Relaxed structures: CoNi4Si10

In CoNi4Si10, every Co atom was replaced by Ru, Pd, Ir or Pt. Each began in the structure of CoNi4Si10, and the atoms and the lattice relaxed within its symmetry.

PtNi4Si10 (Immm), relaxed in r2SCAN:
{"group": "Immm", "cell": {"a": 3.844, "b": 5.53, "c": 19.239}, "sites": [["Ni", "4i", 0, 0, 0.2026], ["Ni", "4i", 0, 0, 0.3969], ["Pt", "2a", 0, 0, 0], ["Si", "4h", 0, 0.2254, 0.5], ["Si", "8l", 0, 0.2554, 0.2994], ["Si", "8l", 0, 0.2576, 0.1062]]}
